SrGa2O4 (Pnma)

SrGa2O4 was modelled from CaAl2O4 (Pnma) by replacing Ca by Sr, then replacing Al by Ga.

Structure relaxed by HSE06 in our DFT code. Also run on that structure: rMS-RPBEl (VASP). Relaxed separately: r2SCAN (our DFT code) and the machine-learned potential MACE-MPA-0.

Computing times, on virtual CPUs of a shared AMD EPYC server
Method | k-points | One run
HSE06 (our DFT code) | 2×6×2 | 1.7 min on 2 CPUs
r2SCAN (our DFT code) | 3×8×2 | 1.7 min on 1 CPU
rMS-RPBEl (VASP) | 3×8×2 | not given
r2SCAN+D3(BJ)-ATM (our DFT code) | 3×8×2 | 53 s on 1 CPU
RS-DDH (VASP) | 2×5×1 | not given
HSE06+BSE (VASP) | 3×8×2 | not given
MACE-MPA-0 | n/a | under 1 s on 1 CPU
One run is the wall time to compute the 28-atom cell from scratch, at fixed geometry with those k-points, plus any analysis of its bands, orbitals and charges, which differs between methods. One run of RS-DDH (VASP) leaves out the run for its permittivity. Semilocal runs correct the energies, forces and stresses of HSE06 (our DFT code) for a coarse k-mesh, and a single run's time leaves them out. The time of a method with +BSE in its name includes its semilocal bands and screening, but not the run whose gap it borrows.

rMS-RPBEl is a regularised meta-GGA “made simple”, meant for molecules on metals. rMS-RPBEl typically makes a semiconductor's gap 0.8 eV too narrow. The HSE06 k-mesh is coarse, which can put its gap about 0.05 eV off.

Property | Method and value
Band gap (eV) | HSE06 gives 4.71, r2SCAN gives 3.65, rMS-RPBEl gives 3.32
Formation energy (eV/atom) | HSE06 gives −2.190, r2SCAN gives −2.360, MACE-MPA-0 gives −2.252
Volume per atom (Å³) | HSE06 gives 10.95, r2SCAN gives 10.99, MACE-MPA-0 gives 11.41
Bulk modulus (GPa) | MACE-MPA-0 gives 146
Harmonic-mean electron mass (m_e) | r2SCAN gives 0.300, rMS-RPBEl gives 0.287
Harmonic-mean hole mass (m_e) | r2SCAN gives 1.41
Shear modulus (GPa) | MACE-MPA-0 gives 70
Debye temperature from elasticity (K) | MACE-MPA-0 gives 503

In HSE06 the gap is direct. Excitons were added by the Bethe-Salpeter equation (HSE06+BSE, in VASP), on r2SCAN bands moved rigidly to the gap of HSE06. The equation's k-mesh and limited bands can put its refractive index 5% off, or 10% near the absorption edge. HSE06's gap is often 1 to 3 eV too narrow in a wide-gap crystal, and about 1 eV in a thin film, which puts the excitons too low by as much, and an index up to 15% too high. In HSE06+BSE, the mean refractive index at 589 nm is 2.02.

At 0 K, HSE06 finds no imaginary vibration at the zone centre.

{"space_group": "Pnma (No. 62)", "abc_angstrom": [9.381, 3.021, 10.822], "angles": [90, 90, 90], "sites": [["O", "4c", 0.0737, 0.25, 0.4273], ["O", "4c", 0.2976, 0.25, 0.1502], ["O", "4c", 0.3869, 0.25, 0.4833], ["O", "4c", 0.0258, 0.75, 0.2151], ["Ga", "4c", 0.0653, 0.25, 0.6082], ["Ga", "4c", 0.0797, 0.25, 0.1031], ["Sr", "4c", 0.2429, 0.25, 0.8441]]}

Sr has 8 O at 2.46 to 2.61 Å; Ga has 6 O at 1.96 to 2.11 Å.